Relaxed structures: ZnSe

In ZnSe, one Se atom in 18 was replaced by Si, Sb or Bi. All runs used one cell of 36 atoms, in which the atoms and the lattice relaxed.

Si substituting for Se in ZnSe (P63mc), 1 in 18, spin-polarized, relaxed in r2SCAN:
{"group": "R3m", "cell": {"a": 11.96, "c": 19.852}, "sites": [["Se", "3a", 0, 0, 0.3197], ["Se", "3a", 0, 0, 0.6503], ["Se", "9b", 0.1103, 0.5552, 0.1516], ["Se", "9b", 0.1107, 0.5553, 0.4824], ["Se", "9b", 0.1109, 0.2219, 0.1542], ["Se", "18c", 0.0005, 0.3309, 0.9851], ["Si", "3a", 0, 0, 0.9891], ["Zn", "3a", 0, 0, 0.1068], ["Zn", "3a", 0, 0, 0.4437], ["Zn", "3a", 0, 0, 0.7741], ["Zn", "9b", 0.1091, 0.2183, 0.9386], ["Zn", "9b", 0.1101, 0.5551, 0.2757], ["Zn", "9b", 0.1108, 0.5554, 0.9439], ["Zn", "18c", 0.0007, 0.3363, 0.776]]}

Si substituting for Se in ZnSe (P63mc), 1 in 18, spin-polarized, relaxed in PBEsol (doubtful):
{"group": "R3m", "cell": {"a": 11.853, "c": 19.794}, "sites": [["Se", "3a", 0, 0, 0.3201], ["Se", "3a", 0, 0, 0.6504], ["Se", "9b", 0.1102, 0.5551, 0.1518], ["Se", "9b", 0.1103, 0.5551, 0.4825], ["Se", "9b", 0.1107, 0.2215, 0.1546], ["Se", "18c", 0.0011, 0.3306, 0.9852], ["Si", "3a", 0, 0, 0.9896], ["Zn", "3a", 0, 0, 0.1064], ["Zn", "3a", 0, 0, 0.4437], ["Zn", "3a", 0, 0, 0.7738], ["Zn", "9b", 0.1069, 0.2137, 0.9384], ["Zn", "9b", 0.1099, 0.5549, 0.2758], ["Zn", "9b", 0.1105, 0.5553, 0.9438], ["Zn", "18c", 0.0009, 0.3364, 0.7757]]}

Sb substituting for Se in ZnSe (P63mc), 1 in 18, spin-polarized, relaxed in r2SCAN:
{"group": "R3m", "cell": {"a": 12.02, "c": 19.899}, "sites": [["Sb", "3a", 0, 0, 0.6528], ["Se", "3a", 0, 0, 0.3178], ["Se", "3a", 0, 0, 0.986], ["Se", "9b", 0.1087, 0.5543, 0.1482], ["Se", "9b", 0.1094, 0.5547, 0.4879], ["Se", "9b", 0.1107, 0.5553, 0.8183], ["Se", "18c", 0.0001, 0.3339, 0.6517], ["Zn", "3a", 0, 0, 0.1101], ["Zn", "3a", 0, 0, 0.4423], ["Zn", "3a", 0, 0, 0.7803], ["Zn", "9b", 0.1028, 0.5514, 0.2712], ["Zn", "9b", 0.1106, 0.5553, 0.6108], ["Zn", "9b", 0.111, 0.5555, 0.9425], ["Zn", "18c", 0.0001, 0.3358, 0.4423]]}

Sb substituting for Se in ZnSe (P63mc), 1 in 18, spin-polarized, relaxed in PBEsol:
{"group": "R3m", "cell": {"a": 11.945, "c": 19.78}, "sites": [["Sb", "3a", 0, 0, 0.6528], ["Se", "3a", 0, 0, 0.3179], ["Se", "3a", 0, 0, 0.986], ["Se", "9b", 0.1086, 0.5543, 0.1482], ["Se", "9b", 0.1095, 0.5548, 0.488], ["Se", "9b", 0.1106, 0.5553, 0.8183], ["Se", "18c", 0.0002, 0.3331, 0.985], ["Zn", "3a", 0, 0, 0.1101], ["Zn", "3a", 0, 0, 0.4424], ["Zn", "3a", 0, 0, 0.7803], ["Zn", "9b", 0.1037, 0.5518, 0.2712], ["Zn", "9b", 0.1104, 0.5552, 0.6109], ["Zn", "9b", 0.111, 0.5555, 0.9425], ["Zn", "18c", 0.0002, 0.3359, 0.4422]]}

Bi substituting for Se in ZnSe (P63mc), 1 in 18, spin-polarized, relaxed in r2SCAN:
{"group": "R3m", "cell": {"a": 12.041, "c": 19.935}, "sites": [["Bi", "3a", 0, 0, 0.9868], ["Se", "3a", 0, 0, 0.3194], ["Se", "3a", 0, 0, 0.651], ["Se", "9b", 0.1082, 0.5541, 0.4806], ["Se", "9b", 0.1083, 0.5542, 0.822], ["Se", "9b", 0.1107, 0.5553, 0.1516], ["Se", "18c", 0.0007, 0.3334, 0.3184], ["Zn", "3a", 0, 0, 0.1173], ["Zn", "3a", 0, 0, 0.4435], ["Zn", "3a", 0, 0, 0.7755], ["Zn", "9b", 0.0977, 0.5489, 0.6031], ["Zn", "9b", 0.1101, 0.555, 0.9448], ["Zn", "9b", 0.1111, 0.2222, 0.609], ["Zn", "18c", 0, 0.3362, 0.7756]]}

Bi substituting for Se in ZnSe (P63mc), 1 in 18, spin-polarized, relaxed in PBEsol:
{"group": "R3m", "cell": {"a": 11.965, "c": 19.82}, "sites": [["Bi", "3a", 0, 0, 0.987], ["Se", "3a", 0, 0, 0.3193], ["Se", "3a", 0, 0, 0.6511], ["Se", "9b", 0.1082, 0.5541, 0.4805], ["Se", "9b", 0.1083, 0.5542, 0.8221], ["Se", "9b", 0.1106, 0.5553, 0.1515], ["Se", "18c", 0.0004, 0.3334, 0.3184], ["Zn", "3a", 0, 0, 0.1176], ["Zn", "3a", 0, 0, 0.4434], ["Zn", "3a", 0, 0, 0.7756], ["Zn", "9b", 0.0987, 0.5493, 0.6029], ["Zn", "9b", 0.1098, 0.5549, 0.945], ["Zn", "9b", 0.1111, 0.2222, 0.609], ["Zn", "18c", 0, 0.3363, 0.7754]]}
